Relaxed structures: SmOF

In SmOF, every F atom was replaced by H, Cl or Br. Each began in the structure of SmOF, and the atoms and the lattice relaxed within its symmetry.

SmOH (R-3m), spin-polarized, relaxed in PBEsol (VASP):
{"group": "R-3m", "cell": {"a": 3.832, "c": 18.698}, "sites": [["H", "6c", 0, 0, 0.3706], ["O", "6c", 0, 0, 0.1192], ["Sm", "6c", 0, 0, 0.2436]]}

SmOCl (R-3m), spin-polarized, relaxed in PBEsol (VASP):
{"group": "R-3m", "cell": {"a": 3.877, "c": 28.51}, "sites": [["Cl", "6c", 0, 0, 0.3896], ["O", "6c", 0, 0, 0.1372], ["Sm", "6c", 0, 0, 0.2174]]}
